Sc2Ga2AlN5 (I4mm)

Sc2Ga2AlN5 was modelled from Sc2In2AlN5 (I4mm; itself made from ScN by substitution) by replacing In by Ga.

The geometry is from PBE (VASP, 520 eV cutoff) under symmetry constraints. Single-point runs followed with SCAN (VASP). Values from the machine-learned potential PET-OMat-S follow a separate relaxation.

Computing times, on virtual CPUs of a shared server
Method | k-points | One run
PBE (VASP) | 8×8×8 | 2.9 min on 1 CPU
SCAN (VASP) | 8×8×8 | 7.2 min on 2 CPUs
PET-OMat-S | n/a | under 1 s on 1 CPU
One run is the wall time to compute the 10-atom cell from scratch, at fixed geometry with those k-points, plus any analysis of its bands, orbitals and charges, which differs between methods.

A machine-learned potential finds that this structure, once disturbed, distorts and gains at least 109 meV per atom.

data_Sc2Ga2AlN5
_symmetry_space_group_name_H-M 'I4mm'
_symmetry_Int_Tables_number 107
_cell_length_a 3.112
_cell_length_b 3.112
_cell_length_c 21.333
_cell_angle_alpha 90
_cell_angle_beta 90
_cell_angle_gamma 90
loop_
_atom_site_label
_atom_site_fract_x
_atom_site_fract_y
_atom_site_fract_z
N1 0 0 0.0948
N2 0 0 0.6935
N3 0 0 0.3021
N4 0 0 0.9062
N5 0 0 0.5024
Al1 0 0 0.596
Sc1 0 0 0.1948
Sc2 0 0 0.8034
Ga1 0 0 0.0013
Ga2 0 0 0.4053

Sc has 6 N at 2.13 to 2.34 Å; Al has 6 N at 2.00 to 2.20 Å; Ga has 6 N at 1.99 to 2.20 Å.

Property | Method and value
Band gap (eV) | PBE gives 0.38, SCAN gives 0.78
Formation energy (eV/atom) | PBE gives −0.948, PET-OMat-S gives −0.998
Volume per atom (Å³) | PBE gives 10.33, PET-OMat-S gives 10.33
Harmonic-mean electron mass (m_e) | PBE gives 0.234
Harmonic-mean hole mass (m_e) | PBE gives 0.37

In PBE the gap is direct; the valence edge is mainly N p; the conduction edge is mainly Sc d.

At 0 K, PET-OMat-S finds it unstable, with imaginary vibration at the zone centre (down to 115i cm⁻¹).